Computed properties of Co3Pd3In2Sn2 (Pmm2)

Co3Pd3In2Sn2 was derived from Co3Ag3In2Bi2 (Pmm2; itself made from Ni3InSb by substitution) by replacing Ag by Pd, then replacing Bi by Sn.

We optimised the atoms and lattice with plane-wave PBEsol, keeping the symmetry. We then ran r2SCAN on the result. For comparison we relaxed it with the machine-learned potential PET-OMat-S.

Computing times, on virtual CPUs of a shared Intel Xeon (Granite Rapids) server
Method | k-points | One run
PBEsol | 7×6×4 | 2.3 min on 8 CPUs
r2SCAN | 7×6×4 | 3.4 min on 4 CPUs
PET-OMat-S | n/a | under 1 s on 1 CPU
One run is the wall time to compute the 10-atom cell from scratch, at fixed geometry with those k-points, plus any analysis of its bands, orbitals and charges, which differs between methods.

The density of states is a broadened average over interpolated bands, and can be 20% or more from the value at the Fermi level itself. Bulk Co3Pd3In2Sn2 was computed with parallel spins. At its relaxed geometry under PBEsol, the lower of two antiparallel starts ends within 15 meV per magnetic atom, so the true order is left open.

The crystal is orthorhombic (Pmm2). Its primitive cell in extended XYZ format, in Å:
10
Lattice="0 -4.2675 0 0 0 5.2721 -7.4896 0 0" pbc="T T T"
Co -4.948 0 1.335
Co -4.948 0 3.937
Co -3.756 -2.134 2.636
Pd -7.485 0 2.636
Pd -1.315 -2.134 1.31
Pd -1.315 -2.134 3.962
In -7.331 0 0
In -3.867 -2.134 0
Sn -6.123 -2.134 2.636
Sn -2.601 0 2.636

Property | Method and value
Formation energy (eV/atom) | PBEsol gives −0.118, PET-OMat-S gives −0.105
Spin moment per atom (μB) | PBEsol gives 0.25, r2SCAN gives 0.42
Volume per atom (Å³) | PBEsol gives 16.85, PET-OMat-S gives 17.69
Density of states at E_F (states/eV per atom) | PBEsol gives 0.89, r2SCAN gives 0.56

It has no band gap in PBEsol, and the states at the Fermi level are mainly Co d.

At 0 K, PET-OMat-S finds a vibration that is very soft or unstable.